Crystal record: Ba2CaBi2 (P-3m1)

Ba2CaBi2 was modelled from Sr3Bi2 (P-3m1) by replacing Sr by Ba, then replacing 33.3% of the Ba by Ca in an ordered pattern.

VASP relaxed the cell in PBEsol, with PBE PAW potentials (Ca_sv, Ba_sv_GW, Bi_d), a 520 eV cutoff, Gaussian smearing of 0.02 eV. A copy was also relaxed with the hybrid HSE06 (our DFT code), the machine-learned potential PET-OMAD-S and r2SCAN (our DFT code).

Computing times, on virtual CPUs of a shared AMD EPYC server
Method | k-points | One run
PBEsol (VASP) | 5×5×3 | not given
r2SCAN (our DFT code) | 5×5×3 | 17 s on 1 CPU
MN12-L (VASP) | 5×5×3 | not given
HSE06 (our DFT code) | 4×4×3 | 49 s on 1 CPU
HISS (our DFT code) | 4×4×3 | 42 s on 1 CPU
PET-OMAD-S | n/a | under 1 s on 1 CPU
One run is the wall time to compute the 5-atom cell from scratch, at fixed geometry with those k-points, plus any analysis of its bands, orbitals and charges, which differs between methods. Semilocal runs correct the energies, forces and stresses of HSE06 (our DFT code) and HISS (our DFT code) for a coarse k-mesh, and a single run's time leaves them out.

Spin-orbit coupling is left out of the properties listed below, though the crystal holds Bi. The HSE06 k-mesh is coarse, which can put its gap about 0.1 eV off.

Property | Method and value
Band gap (eV) | PBEsol gives 0.07, HSE06 gives 0.42, r2SCAN gives 0.44
Formation energy (eV/atom) | PBEsol gives −0.870, HSE06 gives −0.998, PET-OMAD-S gives −0.869, r2SCAN gives −1.044
Volume per atom (Å³) | PBEsol gives 41.35, HSE06 gives 43.19, PET-OMAD-S gives 41.68, r2SCAN gives 43.36
Bulk modulus (GPa) | PBEsol gives 27, PET-OMAD-S gives 25, r2SCAN gives 26
Harmonic-mean electron mass (m_e) | HSE06 gives 0.113, r2SCAN gives 0.133
Harmonic-mean hole mass (m_e) | HSE06 gives 0.19, r2SCAN gives 0.22

The PBEsol gap is so narrow that the bands may be crossed or inverted.

At 0 K, PBEsol finds no imaginary vibration at the zone centre. Its PBEsol energy of mixing from Ba3Bi2 and Ca3Bi2 in the P-3m1 structure is +51 meV/atom.

The crystal is trigonal (P-3m1). Its primitive cell in fractional coordinates:
a, b, c = 5.711, 5.711, 7.321 Å; α, β, γ = 90°, 90°, 120°
Ca 0 0 0
Ba 0.3333 0.6667 0.3031
Ba 0.6667 0.3333 0.6969
Bi 0.3333 0.6667 0.8061
Bi 0.6667 0.3333 0.1939